Relaxed structures: Cs2InBiI6

In Cs2InBiI6, one Bi atom in 4 was replaced by Sn, Sb or Pb. All runs used one cell of 40 atoms, in which the atoms and the lattice relaxed.

Cs2InBiI6 (R-3), relaxed in r2SCAN:
{"group": "R-3", "cell": {"a": 9.081, "c": 20.935}, "sites": [["Bi", "3a", 0, 0, 0], ["Cs", "6c", 0, 0, 0.2476], ["I", "18f", 0.0189, 0.5758, 0.7506], ["In", "3b", 0, 0, 0.5]]}

Cs2InBiI6 (R-3), relaxed in PBEsol:
{"group": "R-3", "cell": {"a": 8.961, "c": 20.442}, "sites": [["Bi", "3a", 0, 0, 0], ["Cs", "6c", 0, 0, 0.2439], ["I", "18f", 0.0192, 0.58, 0.7522], ["In", "3b", 0, 0, 0.5]]}

Sn substituting for Bi in Cs2InBiI6 (R-3), 1 in 4, relaxed in r2SCAN:
{"group": "R-3", "cell": {"a": 17.741, "c": 21.441}, "sites": [["Bi", "9e", 0, 0.5, 0], ["Cs", "6c", 0, 0, 0.2645], ["Cs", "18f", 0.0222, 0.5036, 0.75], ["I", "18f", 0.0096, 0.7807, 0.733], ["I", "18f", 0.0222, 0.7395, 0.2346], ["I", "18f", 0.0397, 0.8656, 0.4128], ["I", "18f", 0.0797, 0.1642, 0.918], ["In", "3b", 0, 0, 0.5], ["In", "9d", 0, 0.5, 0.5], ["Sn", "3a", 0, 0, 0]]}

Sn substituting for Bi in Cs2InBiI6 (R-3), 1 in 4, relaxed in PBEsol:
{"group": "R-3", "cell": {"a": 17.438, "c": 21.122}, "sites": [["Bi", "9e", 0, 0.5, 0], ["Cs", "6c", 0, 0, 0.2716], ["Cs", "18f", 0.0244, 0.5036, 0.749], ["I", "18f", 0.0117, 0.7833, 0.7322], ["I", "18f", 0.0232, 0.7391, 0.2324], ["I", "18f", 0.0364, 0.8639, 0.4127], ["I", "18f", 0.08, 0.1653, 0.9183], ["In", "3b", 0, 0, 0.5], ["In", "9d", 0, 0.5, 0.5], ["Sn", "3a", 0, 0, 0]]}

Sb substituting for Bi in Cs2InBiI6 (R-3), 1 in 4, relaxed in r2SCAN:
{"group": "R-3", "cell": {"a": 18.075, "c": 21.006}, "sites": [["Bi", "9e", 0, 0.5, 0], ["Cs", "6c", 0, 0, 0.2517], ["Cs", "18f", 0.0085, 0.5016, 0.7522], ["I", "18f", 0.003, 0.219, 0.2558], ["I", "18f", 0.0143, 0.7267, 0.2434], ["I", "18f", 0.0487, 0.8715, 0.4169], ["I", "18f", 0.0546, 0.1572, 0.9177], ["In", "3b", 0, 0, 0.5], ["In", "9d", 0, 0.5, 0.5], ["Sb", "3a", 0, 0, 0]]}

Sb substituting for Bi in Cs2InBiI6 (R-3), 1 in 4, relaxed in PBEsol:
{"group": "R-3", "cell": {"a": 17.864, "c": 20.449}, "sites": [["Bi", "9e", 0, 0.5, 0], ["Cs", "6c", 0, 0, 0.2448], ["Cs", "18f", 0.0051, 0.5027, 0.7556], ["I", "18f", 0.0073, 0.2183, 0.2499], ["I", "18f", 0.0104, 0.7206, 0.2462], ["I", "18f", 0.0492, 0.1566, 0.9162], ["I", "18f", 0.0505, 0.8734, 0.4193], ["In", "3b", 0, 0, 0.5], ["In", "9d", 0, 0.5, 0.5], ["Sb", "3a", 0, 0, 0]]}

Pb substituting for Bi in Cs2InBiI6 (R-3), 1 in 4, relaxed in r2SCAN:
{"group": "R-3", "cell": {"a": 17.767, "c": 21.47}, "sites": [["Bi", "9e", 0, 0.5, 0], ["Cs", "6c", 0, 0, 0.2602], ["Cs", "18f", 0.0217, 0.5041, 0.7503], ["I", "18f", 0.0093, 0.7788, 0.7347], ["I", "18f", 0.0194, 0.7395, 0.236], ["I", "18f", 0.0416, 0.8679, 0.4126], ["I", "18f", 0.0817, 0.1682, 0.9165], ["In", "3b", 0, 0, 0.5], ["In", "9d", 0, 0.5, 0.5], ["Pb", "3a", 0, 0, 0]]}

Pb substituting for Bi in Cs2InBiI6 (R-3), 1 in 4, relaxed in PBEsol:
{"group": "R-3", "cell": {"a": 17.678, "c": 20.723}, "sites": [["Bi", "9e", 0, 0.5, 0], ["Cs", "6c", 0, 0, 0.2374], ["Cs", "18f", 0.0082, 0.5041, 0.7528], ["I", "18f", 0.0026, 0.2194, 0.2521], ["I", "18f", 0.0062, 0.7236, 0.2477], ["I", "18f", 0.0524, 0.8748, 0.4202], ["I", "18f", 0.0593, 0.1678, 0.9161], ["In", "3b", 0, 0, 0.5], ["In", "9d", 0, 0.5, 0.5], ["Pb", "3a", 0, 0, 0]]}
